Relaxed structures: Fe5Si3

In Fe5Si3, one Si atom in 12 was replaced by Be, Mo or Ir. All runs used one cell of 32 atoms, in which the atoms and the lattice relaxed.

Be substituting for Si in Fe5Si3 (P63/mcm), 1 in 12, spin-polarized, relaxed in r2SCAN:
{"group": "Amm2", "cell": {"a": 9.285, "b": 11.579, "c": 6.723}, "sites": [["Be", "2a", 0, 0, 0.5827], ["Fe", "2a", 0, 0, 0.2369], ["Fe", "2b", 0.5, 0, 0.2398], ["Fe", "4c", 0.2421, 0, 0.7582], ["Fe", "4d", 0, 0.1075, 0.8777], ["Fe", "4e", 0.5, 0.1178, 0.8815], ["Fe", "8f", 0.1243, 0.1678, 0.5036], ["Fe", "8f", 0.2491, 0.1182, 0.1199], ["Fe", "8f", 0.375, 0.1669, 0.4995], ["Si", "2b", 0.5, 0, 0.6034], ["Si", "4c", 0.2458, 0, 0.3997], ["Si", "4d", 0, 0.199, 0.203], ["Si", "4e", 0.5, 0.1979, 0.1983], ["Si", "8f", 0.2523, 0.1978, 0.8021]]}

Mo substituting for Si in Fe5Si3 (P63/mcm), 1 in 12, spin-polarized, relaxed in r2SCAN (doubtful):
{"group": "Amm2", "cell": {"a": 9.349, "b": 11.741, "c": 6.724}, "sites": [["Fe", "2a", 0, 0, 0.2285], ["Fe", "2b", 0.5, 0, 0.2216], ["Fe", "4c", 0.2445, 0, 0.7682], ["Fe", "4d", 0, 0.1201, 0.8785], ["Fe", "4e", 0.5, 0.122, 0.8889], ["Fe", "8f", 0.1242, 0.166, 0.4986], ["Fe", "8f", 0.2497, 0.1207, 0.1193], ["Fe", "8f", 0.3727, 0.1703, 0.5011], ["Mo", "2b", 0.5, 0, 0.6025], ["Si", "2a", 0, 0, 0.6], ["Si", "4c", 0.252, 0, 0.3964], ["Si", "4d", 0, 0.1985, 0.196], ["Si", "4e", 0.5, 0.2006, 0.2041], ["Si", "8f", 0.2469, 0.198, 0.8018]]}

Ir substituting for Si in Fe5Si3 (P63/mcm), 1 in 12, spin-polarized, relaxed in r2SCAN (doubtful: the cells may differ in a second way, such as a distortion that only some of them made, so their differences needn't come from the stated change):
{"group": "Amm2", "cell": {"a": 9.32, "b": 11.916, "c": 6.716}, "sites": [["Fe", "2a", 0, 0, 0.1923], ["Fe", "2b", 0.5, 0, 0.1986], ["Fe", "4c", 0.2413, 0, 0.7775], ["Fe", "4d", 0, 0.1212, 0.8804], ["Fe", "4e", 0.5, 0.1197, 0.8932], ["Fe", "8f", 0.1248, 0.1633, 0.495], ["Fe", "8f", 0.2527, 0.1214, 0.1244], ["Fe", "8f", 0.3721, 0.175, 0.5019], ["Ir", "2b", 0.5, 0, 0.5945], ["Si", "2a", 0, 0, 0.5981], ["Si", "4c", 0.2624, 0, 0.4036], ["Si", "4d", 0, 0.2038, 0.1954], ["Si", "4e", 0.5, 0.2028, 0.2082], ["Si", "8f", 0.2441, 0.1973, 0.8037]]}
